Relaxed structures: CoNiCuAl3

Shear strain was applied to CoNiCuAl3 between [100] and [001]. The strain is the decrease of the right angle between them, in hundredths of a radian. Indices refer to the conventional cell of the ordered crystal (Amm2). Only the atoms relaxed in the strained cells.

CoNiCuAl3 (Amm2), +1.5% shear strain between [100] and [001], relaxed in r2SCAN (VASP):
{"group": "Cm", "cell": {"a": 12.307, "b": 4.083, "c": 2.846, "beta": 90.86}, "sites": [["Al", "2a", 0.0054, 0.5, 0.499], ["Al", "2a", 0.1623, 0, 0.5004], ["Al", "2a", 0.3322, 0.5, 0.5007], ["Co", "2a", 0.1682, 0.5, 0.0003], ["Cu", "2a", 0.3323, 0, 0.0009], ["Ni", "2a", 0.4996, 0.5, 0.9988]]}

CoNiCuAl3 (Amm2), +1.5% shear strain between [100] and [001], relaxed in PBEsol (VASP):
{"group": "Cm", "cell": {"a": 12.294, "b": 4.079, "c": 2.855, "beta": 90.86}, "sites": [["Al", "2a", 0.0059, 0.5, 0.499], ["Al", "2a", 0.1622, 0, 0.5004], ["Al", "2a", 0.3319, 0.5, 0.5006], ["Co", "2a", 0.1684, 0.5, 0.0003], ["Cu", "2a", 0.3329, 0, 0.0007], ["Ni", "2a", 0.4988, 0.5, 0.999]]}

CoNiCuAl3 (Amm2), +3% shear strain between [100] and [001], relaxed in r2SCAN (VASP):
{"group": "Cm", "cell": {"a": 12.308, "b": 4.083, "c": 2.847, "beta": 91.72}, "sites": [["Al", "2a", 0.0054, 0.5, 0.498], ["Al", "2a", 0.1623, 0, 0.5007], ["Al", "2a", 0.3322, 0.5, 0.5014], ["Co", "2a", 0.1681, 0.5, 0.0005], ["Cu", "2a", 0.3323, 0, 0.0017], ["Ni", "2a", 0.4997, 0.5, 0.9977]]}

CoNiCuAl3 (Amm2), +3% shear strain between [100] and [001], relaxed in PBEsol (VASP):
{"group": "Cm", "cell": {"a": 12.295, "b": 4.079, "c": 2.856, "beta": 91.72}, "sites": [["Al", "2a", 0.0059, 0.5, 0.498], ["Al", "2a", 0.1622, 0, 0.5009], ["Al", "2a", 0.3319, 0.5, 0.5013], ["Co", "2a", 0.1684, 0.5, 0.0005], ["Cu", "2a", 0.3329, 0, 0.0014], ["Ni", "2a", 0.4989, 0.5, 0.9979]]}

CoNiCuAl3 (Amm2), +4.5% shear strain between [100] and [001], relaxed in r2SCAN (VASP):
{"group": "Cm", "cell": {"a": 12.31, "b": 4.083, "c": 2.847, "beta": 92.58}, "sites": [["Al", "2a", 0.0055, 0.5, 0.4969], ["Al", "2a", 0.1623, 0, 0.5011], ["Al", "2a", 0.3322, 0.5, 0.5022], ["Co", "2a", 0.1681, 0.5, 0.0008], ["Cu", "2a", 0.3322, 0, 0.0026], ["Ni", "2a", 0.4997, 0.5, 0.9964]]}

CoNiCuAl3 (Amm2), +4.5% shear strain between [100] and [001], relaxed in PBEsol (VASP):
{"group": "Cm", "cell": {"a": 12.297, "b": 4.079, "c": 2.856, "beta": 92.58}, "sites": [["Al", "2a", 0.0059, 0.5, 0.4969], ["Al", "2a", 0.1622, 0, 0.5013], ["Al", "2a", 0.3319, 0.5, 0.5019], ["Co", "2a", 0.1684, 0.5, 0.0008], ["Cu", "2a", 0.3328, 0, 0.0023], ["Ni", "2a", 0.4989, 0.5, 0.9968]]}
